Relaxed structures: YOI

Sheets with different numbers of (001) layers were taken from layered YOI, stacked as in the bulk. Each sheet stands free in vacuum, and its atoms and in-plane lattice relaxed.

A sheet of YOI (P4/nmm), 3 layers, relaxed in PBE+D3(BJ) (VASP):
18
Lattice="3.9135 0 0 0 3.9135 0 0 0 37.1649" pbc="T T F"
I 1.957 0 6.451
Y 0 1.957 8.36
O 0 0 9.454
O 1.957 1.957 9.454
Y 1.957 0 10.549
I 0 1.957 12.442
I 1.957 0 15.595
Y 0 1.957 17.488
O 0 0 18.582
O 1.957 1.957 18.582
Y 1.957 0 19.676
I 0 1.957 21.569
I 1.957 0 24.723
Y 0 1.957 26.616
O 0 0 27.711
O 1.957 1.957 27.711
Y 1.957 0 28.805
I 0 1.957 30.714
